Tetragonal Ti2FeNi9 from first principles

Ti2FeNi9 was modelled from Zr2FeNi9 (P4/mmm) by replacing Zr by Ti.

Structure relaxed by r2SCAN in a DFT program. Relaxed separately: the hybrid HSE06, PBEsol and the machine-learned potential MACE-MPA-0.

Computing times, on virtual CPUs of a shared AMD EPYC server
Method | k-points | One run
r2SCAN | 8×8×3 | 1.8 min on 1 CPU
PBEsol | 8×8×3 | 69 s on 1 CPU
r2SCAN+rVV10 | 8×8×3 | 69 s on 1 CPU
HISS | 8×8×3 | 2.6 min on 12 CPUs
HSE06 | 8×8×3 | 87 s on 12 CPUs
MACE-MPA-0 | n/a | under 1 s on 1 CPU
PBEsol+DMFT (w2dynamics) | 10×10×4 | not given
One run is the wall time to compute the 12-atom cell from scratch, at fixed geometry with those k-points, plus any analysis of its bands, orbitals and charges, which differs between methods. DMFT's k-points and times are for primitive cells, which can have fewer atoms, and one run covers its bands and all the iterations of its loop.

r2SCAN tends to overstate a metal's moments. HSE06 tends to make a metal's bands too wide and its moments too large, so a GGA is often nearer to measurement. The density of states is a broadened average over interpolated bands, and can be 20% or more from the value at the Fermi level itself. Bulk Ti2FeNi9 was computed with parallel spins. At its relaxed geometry under PBEsol, one antiparallel start ends within 15 meV per magnetic atom, so the true order is left open.

Property | r2SCAN | HSE06 | PBEsol | MACE-MPA-0
Formation energy (eV/atom) | −0.334 | −0.334 | −0.353 | −0.331
Spin moment per atom (μB) | 0.45 | 0.49 | 0.40 | n/a
Volume per atom (Å³) | 11.22 | 11.31 | 11.06 | 11.61
Bulk modulus (GPa) | n/a | n/a | n/a | 202
Density of states within 0.4 eV of E_F (states/eV per atom) | 0.42 | 0.24 | 0.60 | n/a
Highest phonon at Γ (cm⁻¹) | n/a | n/a | 300 | 275

It has no band gap in r2SCAN, and the states at the Fermi level are mainly Ni d. It has none in HISS or HSE06 either. The force field EAM disagrees on the bulk modulus, giving 149 GPa. Dynamical mean-field theory (PBEsol+DMFT in w2dynamics; U = 6.6 eV and J = 0.82 eV on Fe d; U = 8.5 eV and J = 0.93 eV on Ni d; U = 3.7 eV and J = 0.57 eV on Ti d) describes the paramagnet at 600 K. Such results depend on U and J. The paramagnet is a bad metal, in which d electrons of Fe scatter too strongly to form quasiparticles, so it has no mass enhancement. It has unscreened d moments of up to 2.7 μB.

At 0 K, PBEsol finds no imaginary vibration at the zone centre.

The crystal is tetragonal (P4/mmm). Its primitive cell in fractional coordinates:
a, b, c = 3.556, 3.556, 10.647 Å; α, β, γ = 90°, 90°, 90°
Fe 0 0 0
Ni 0.5 0.5 0
Ni 0 0.5 0.5
Ni 0.5 0 0.5
Ni 0.5 0.5 0.3321
Ni 0.5 0.5 0.6679
Ni 0 0.5 0.1624
Ni 0 0.5 0.8376
Ni 0.5 0 0.1624
Ni 0.5 0 0.8376
Ti 0 0 0.3304
Ti 0 0 0.6696